Crystal record: Sn3Ge3Se2Te4 (Cm)

The starting structure is that of GeTe (R3m), with 1/2 of the Ge replaced by Sn and 1/3 of the Te replaced by Se in one ordered arrangement.

How was it computed?
Structure relaxed by r2SCAN+rVV10 in our DFT code. Also run on that structure: the hybrid HSE06 (our DFT code). Relaxed separately: rVV10 (our DFT code).

Computing times, on virtual CPUs of a shared AMD EPYC server
Method | k-points | One run
r2SCAN+rVV10 (our DFT code) | 6×4×6 | 2.7 min on 2 CPUs
rVV10 (our DFT code) | 6×4×6 | 2 min on 2 CPUs
mBJ (VASP) | 6×4×6 | not given
LMBJ (VASP) | 6×4×6 | not given
PBE0 (our DFT code) | 3×2×3 | 2.5 min on 2 CPUs
HSE06 (our DFT code) | 3×2×3 | 1.7 min on 2 CPUs
One run is the wall time to compute the 12-atom cell from scratch, at fixed geometry with those k-points, plus any analysis of its bands, orbitals and charges, which differs between methods.

Spin-orbit coupling is left out of the properties listed below, though the crystal holds Te. A review of the runs doubts the band gap, as the cell's symmetry or starting geometry may have kept it from a lower structure.

Where are the atoms?
The crystal is monoclinic (Cm). Its primitive cell in POSCAR format:
Sn3Ge3Se2Te4
1.0
0 4.2291 0
-2.4206 0 6.94
11.4615 -2.1146 0.1916
Ge Se Sn Te
3 2 3 4
Direct
0.5145 0.514 0.0291
0.176 0.5088 0.352
0.8412 0.5246 0.6823
0.2435 0.2688 0.4869
0.5768 0.2656 0.1537
0.0104 0.0363 0.0209
0.3376 0.0274 0.6751
0.6757 0.0442 0.3514
0.9143 0.2741 0.8286
0.4094 0.7448 0.8189
0.0806 0.7427 0.1612
0.741 0.7377 0.482

What is known of its stability?
The polar vibrations of monochalcogenides of Ge, Sn or Pb are sensitive to the pseudopotential, the basis and, with a narrow gap or none, the k-mesh. Under one functional, two programs can differ on them by tens of cm⁻¹, and even on whether the cell is stable, so a difference between methods needn't come from the functional. At 0 K, r2SCAN+rVV10 finds no imaginary vibration at the zone centre.

What does the calculation predict?
Method | Band gap (eV) | Formation energy (eV/atom) | Volume per atom (Å³) | Bulk modulus (GPa)
r2SCAN+rVV10 | 0.40 | −0.199 | 28.20 | n/a
HSE06 | 0.55 | n/a | n/a | n/a
rVV10 | 0.39 | −0.258 | 30.14 | 33

In r2SCAN+rVV10 the gap is indirect; the conduction edge is mainly Sn p and Ge p. PBE0 typically makes a semiconductor's gap 0.5 eV too wide. The hybrid PBE0 in our DFT code disagrees on the band gap, giving 1.00 eV.